CuZnInSe3 (Cm)

This crystal was built from CuZnGaSe3 (Cm) by replacing Ga by In.

Method
r2SCAN: meta-GGA DFT (our DFT code), gave the structure
HSE06: hybrid DFT (our DFT code), relaxed for itself
PBEsol: plane-wave DFT (our DFT code), relaxed for itself
PET-OMat-S+D3(BJ): machine-learned potential, relaxed for itself

Computing times, on virtual CPUs of a shared AMD EPYC server
Method | k-points | One run
r2SCAN (our DFT code) | 6×5×6 | 79 s on 1 CPU
r2SCAN (GPAW) | 6×5×6 | not given
PBEsol (our DFT code) | 6×5×6 | 41 s on 1 CPU
MS2 (GPAW) | 6×5×6 | not given
TASK (VASP) | 6×5×6 | not given
HSE06 (our DFT code) | 4×3×4 | 79 s on 1 CPU
HISS (our DFT code) | 4×3×4 | 96 s on 1 CPU
PET-OMat-S+D3(BJ) | n/a | under 1 s on 1 CPU
One run is the wall time to compute the 6-atom cell from scratch, at fixed geometry with those k-points, plus any analysis of its bands, orbitals and charges, which differs between methods. Semilocal runs correct the energies, forces and stresses of HSE06 (our DFT code) and HISS (our DFT code) for a coarse k-mesh, and a single run's time leaves them out.

The HSE06 k-mesh is coarse, which can put its gap about 0.05 eV off.

Structure
The crystal is monoclinic (Cm). Its primitive cell in fractional coordinates:
a, b, c = 4.09, 5.745, 7.057 Å; α, β, γ = 113.96°, 106.85°, 90°
Cu 0.0033 0.0078 0.0065
Zn 0.6604 0.6538 0.3208
In 0.3354 0.3182 0.6708
Se 0.8358 0.6074 0.6717
Se 0.5075 0.2318 0.015
Se 0.1566 0.8925 0.3133

Zn has 4 Se at 2.43 to 2.50 Å; In has 4 Se at 2.58 to 2.63 Å; Cu has 4 Se at 2.40 to 2.45 Å.

Properties
Property | r2SCAN | HSE06 | PBEsol | PET-OMat-S+D3(BJ)
Band gap (eV) | 0.20 | 0.96 | 0.00 | n/a
Formation energy (eV/atom) | −0.641 | −0.676 | −0.481 | −0.459
Volume per atom (Å³) | 23.95 | 24.32 | 23.50 | 23.77
Bulk modulus (GPa) | n/a | n/a | 63 | 60
Harmonic-mean electron mass (m_e) | n/a | 0.102 | n/a | n/a
Shear modulus (GPa) | n/a | n/a | 24 | 22
Debye temperature from elasticity (K) | n/a | n/a | 242 | 231

The r2SCAN gap is so narrow that the bands may be crossed or inverted. The hybrid HISS in our DFT code disagrees on the band gap, giving 1.48 eV.

Experiment
A sample of this composition has been made, with a cell that fits F-43m (Nolas et al., 2021).

Stability
At 0 K, r2SCAN finds no imaginary vibration at the zone centre.